Relaxed structures: Bi

The crystal structure of Bi was changed from R-3m to hcp, P21/m or bcc. The composition was held, and the atoms and the lattice relaxed within each structure's symmetry.

Bi (Pm-3m), unstable to distortion according to a learned potential, relaxed in PBEsol (VASP):
{"group": "Pm-3m", "cell": {"a": 3.221}, "sites": [["Bi", "1b", 0.5, 0.5, 0.5]]}

Bi (Im-3m), unstable to distortion according to a learned potential, relaxed in PBEsol (VASP):
{"group": "Im-3m", "cell": {"a": 3.922}, "sites": [["Bi", "2a", 0, 0, 0]]}
